Relaxed structures: Bi2RuTiO6

Hydrostatic pressure was applied to Bi2RuTiO6. The atoms and the lattice relaxed at each pressure.

Bi2RuTiO6 (C2/m), unstable to distortion according to a learned potential, relaxed in r2SCAN (VASP):
{"group": "C2/m", "cell": {"a": 6.006, "b": 5.432, "c": 7.813, "beta": 93.44}, "sites": [["Bi", "4i", 0.09, 0, 0.7285], ["O", "4e", 0.25, 0.25, 0], ["O", "4f", 0.25, 0.25, 0.5], ["O", "4i", 0.0371, 0.5, 0.2455], ["Ru", "2d", 0, 0.5, 0.5], ["Ti", "2b", 0, 0.5, 0]]}

Bi2RuTiO6 (C2/m), at 4 GPa, relaxed in r2SCAN (VASP):
{"group": "C2/m", "cell": {"a": 5.91, "b": 5.403, "c": 7.756, "beta": 94.13}, "sites": [["Bi", "4i", 0.075, 0, 0.7292], ["O", "4e", 0.25, 0.25, 0], ["O", "4f", 0.25, 0.25, 0.5], ["O", "4i", 0.0413, 0.5, 0.2463], ["Ru", "2d", 0, 0.5, 0.5], ["Ti", "2b", 0, 0.5, 0]]}

Bi2RuTiO6 (C2/m), at 4 GPa, relaxed in PBEsol (VASP):
{"group": "C2/m", "cell": {"a": 5.765, "b": 5.41, "c": 7.704, "beta": 94.59}, "sites": [["Bi", "4i", 0.0498, 0, 0.7331], ["O", "4e", 0.25, 0.25, 0], ["O", "4f", 0.25, 0.25, 0.5], ["O", "4i", 0.0426, 0.5, 0.2485], ["Ru", "2d", 0, 0.5, 0.5], ["Ti", "2b", 0, 0.5, 0]]}

Bi2RuTiO6 (C2/m), at 8 GPa, relaxed in r2SCAN (VASP):
{"group": "C2/m", "cell": {"a": 5.82, "b": 5.388, "c": 7.704, "beta": 94.62}, "sites": [["Bi", "4i", 0.0614, 0, 0.7298], ["O", "4e", 0.25, 0.25, 0], ["O", "4f", 0.25, 0.25, 0.5], ["O", "4i", 0.0443, 0.5, 0.2468], ["Ru", "2d", 0, 0.5, 0.5], ["Ti", "2b", 0, 0.5, 0]]}

Bi2RuTiO6 (C2/m), at 8 GPa, relaxed in PBEsol (VASP):
{"group": "C2/m", "cell": {"a": 5.704, "b": 5.388, "c": 7.654, "beta": 94.81}, "sites": [["Bi", "4i", 0.0404, 0, 0.734], ["O", "4e", 0.25, 0.25, 0], ["O", "4f", 0.25, 0.25, 0.5], ["O", "4i", 0.044, 0.5, 0.2486], ["Ru", "2d", 0, 0.5, 0.5], ["Ti", "2b", 0, 0.5, 0]]}

Bi2RuTiO6 (C2/m), at 12 GPa, relaxed in r2SCAN (VASP):
{"group": "C2/m", "cell": {"a": 5.748, "b": 5.374, "c": 7.657, "beta": 94.93}, "sites": [["Bi", "4i", 0.0504, 0, 0.7307], ["O", "4e", 0.25, 0.25, 0], ["O", "4f", 0.25, 0.25, 0.5], ["O", "4i", 0.0463, 0.5, 0.2472], ["Ru", "2d", 0, 0.5, 0.5], ["Ti", "2b", 0, 0.5, 0]]}

Bi2RuTiO6 (C2/m), at 12 GPa, relaxed in PBEsol (VASP):
{"group": "C2/m", "cell": {"a": 5.651, "b": 5.367, "c": 7.609, "beta": 94.93}, "sites": [["Bi", "4i", 0.0324, 0, 0.7349], ["O", "4e", 0.25, 0.25, 0], ["O", "4f", 0.25, 0.25, 0.5], ["O", "4i", 0.0447, 0.5, 0.2486], ["Ru", "2d", 0, 0.5, 0.5], ["Ti", "2b", 0, 0.5, 0]]}

Bi2RuTiO6 (C2/m), at 16 GPa, relaxed in r2SCAN (VASP):
{"group": "C2/m", "cell": {"a": 5.691, "b": 5.358, "c": 7.615, "beta": 95.15}, "sites": [["Bi", "4i", 0.0416, 0, 0.7315], ["O", "4e", 0.25, 0.25, 0], ["O", "4f", 0.25, 0.25, 0.5], ["O", "4i", 0.0477, 0.5, 0.2474], ["Ru", "2d", 0, 0.5, 0.5], ["Ti", "2b", 0, 0.5, 0]]}

Bi2RuTiO6 (C2/m), at 16 GPa, relaxed in PBEsol (VASP):
{"group": "C2/m", "cell": {"a": 5.608, "b": 5.346, "c": 7.568, "beta": 95.01}, "sites": [["Bi", "4i", 0.0258, 0, 0.7358], ["O", "4e", 0.25, 0.25, 0], ["O", "4f", 0.25, 0.25, 0.5], ["O", "4i", 0.0452, 0.5, 0.2487], ["Ru", "2d", 0, 0.5, 0.5], ["Ti", "2b", 0, 0.5, 0]]}
